Crystal record: La2C2As4ClF (Pm)

La2C2As4ClF was modelled from LaCN2F (P21/m) by replacing 50% of the F by Cl in an ordered pattern, then replacing N by As.

HSE06: hybrid DFT (VASP), gave the structure
r2SCAN: meta-GGA DFT (VASP), relaxed for itself

Computing times, on virtual CPUs of a shared Intel Xeon server
Method | k-points | One run
HSE06 (VASP) | 3×5×3 | 17 min on 16 CPUs
r2SCAN (VASP) | 4×6×3 | 3.8 min on 6 CPUs
SCAN (VASP) | 4×6×3 | 11 min on 2 CPUs
One run is the wall time to compute the 10-atom cell from scratch, at fixed geometry with those k-points, plus any analysis of its bands, orbitals and charges, which differs between methods. Semilocal runs correct the energies, forces and stresses of HSE06 (VASP) for a coarse k-mesh, and a single run's time leaves them out.

An atom moved by 1.4 Å as the cell relaxed, so its bonds may not be those that it was built with. The cell's proportions changed by 75% as it relaxed. A machine-learned potential finds that this structure, once disturbed, distorts and gains at least 43 meV per atom. The formation energy's elemental references include diamond-cubic C. The HSE06 k-mesh is coarse, which can put its gap about 0.05 eV off.

The crystal is monoclinic (Pm). Its primitive cell in JSON:
{"lattice_angstrom": [[7.9787, 0.0, 1.3565], [0.0, 5.0655, 0.0], [-0.5703, 0.0, 6.1807]], "species": ["C", "C", "As", "As", "As", "As", "Cl", "F", "La", "La"], "fractional": [[0.3555, 0.75, 0.8631], [0.6447, 0.25, 0.1496], [0.1448, 0.75, 0.9532], [0.8521, 0.25, 0.0493], [0.5571, 0.75, 0.7361], [0.4492, 0.25, 0.2964], [0.8902, 0.75, 0.4224], [0.0869, 0.25, 0.5126], [0.2371, 0.75, 0.4544], [0.7823, 0.25, 0.5629]]}

At 0 K, the machine-learned potential PET-MAD-S 1.6 finds it unstable, with imaginary vibration at the zone centre (down to 53i cm⁻¹).

Band gap (eV): HSE06 gives 0.78, r2SCAN gives 0.46
Formation energy (eV/atom): HSE06 gives −0.685, r2SCAN gives −0.800
Volume per atom (Å³): HSE06 gives 25.37, r2SCAN gives 25.11
Harmonic-mean electron mass (m_e): r2SCAN gives 0.533

In HSE06 the gap is indirect. PBEsol in the program VASP disagrees on the band gap, giving 0.09 eV. The hybrid M06 in the program VASP has no result, as it failed a test of convergence.